Crystal record: CuGaAl (R-3m)

CuGaAl was modelled from AuGaAl (R-3m; itself made from AuGa2 by substitution) by replacing Au by Cu.

We optimised the atoms and lattice with plane-wave PBEsol in GPAW, keeping the symmetry. For comparison we relaxed it with the machine-learned potential PET-OMat-S.

Computing times, on virtual CPUs of a shared server
Method | k-points | One run
PBEsol (GPAW) | 10×10×10 | 2 min on 4 CPUs
PET-OMat-S | n/a | under 1 s on 1 CPU
One run is the wall time to compute the 6-atom cell from scratch, at fixed geometry with those k-points, plus any analysis of its bands, orbitals and charges, which differs between methods.

The density of states is a broadened average over interpolated bands, and can be 20% or more from the value at the Fermi level itself.

Property | Method and value
Formation energy (eV/atom) | PBEsol gives −0.149, PET-OMat-S gives −0.139
Volume per atom (Å³) | PBEsol gives 15.77, PET-OMat-S gives 16.19
Bulk modulus (GPa) | PET-OMat-S gives 84
Density of states at E_F (states/eV per atom) | PBEsol gives 0.29

It has no band gap in PBEsol.

At 0 K, PET-OMat-S finds no imaginary vibration in a supercell of 24 atoms.

The crystal is trigonal, R-3m (No. 166, hexagonal axes), with a = 4.063 Å, c = 19.857 Å. Its sites are Al 6c (0, 0, 0.3750); Ga 6c (0, 0, 0.1243); Cu 6c (0, 0, 0.2502).